Relaxed structures: AlGaAs2

One point defect at a time was put into AlGaAs2: Ga vacancy; As-on-Ga antisite; Al-on-Ga antisite. The perfect cell has 32 atoms. Its lattice was held, and the atoms relaxed.

A neutral Ga vacancy in AlGaAs2 (P-4m2), 32-atom cell, spin-polarized, relaxed in PBE:
{"group": "I-42m", "cell": {"a": 11.483, "c": 11.456}, "sites": [["Al", "16j", 0.0015, 0.2473, 0.2471], ["As", "8i", 0.1185, 0.1185, 0.1184], ["As", "8i", 0.1253, 0.1253, 0.6266], ["As", "16j", 0.1257, 0.3742, 0.3737], ["Ga", "2b", 0, 0, 0.5], ["Ga", "4c", 0, 0.5, 0], ["Ga", "8i", 0.2472, 0.2472, 0.0018]]}

A neutral As-on-Ga antisite in AlGaAs2 (P-4m2), 32-atom cell, relaxed in PBE:
{"group": "I-42m", "cell": {"a": 11.483, "c": 11.456}, "sites": [["Al", "16j", 0.0005, 0.2515, 0.7486], ["As", "2a", 0, 0, 0], ["As", "8i", 0.1242, 0.1242, 0.6259], ["As", "8i", 0.1317, 0.1317, 0.1319], ["As", "16j", 0.1245, 0.3752, 0.8747], ["Ga", "2b", 0, 0, 0.5], ["Ga", "4c", 0, 0.5, 0], ["Ga", "8i", 0.2479, 0.2479, 0.4991]]}

A neutral Al-on-Ga antisite in AlGaAs2 (P-4m2), 32-atom cell, relaxed in PBE:
{"group": "I-42m", "cell": {"a": 11.483, "c": 11.456}, "sites": [["Al", "2a", 0, 0, 0], ["Al", "16j", 0.0002, 0.2499, 0.25], ["As", "8i", 0.1246, 0.1246, 0.1254], ["As", "8i", 0.125, 0.125, 0.6258], ["As", "16j", 0.1249, 0.375, 0.8742], ["Ga", "2b", 0, 0, 0.5], ["Ga", "4c", 0, 0.5, 0], ["Ga", "8i", 0.25, 0.25, 0.5]]}
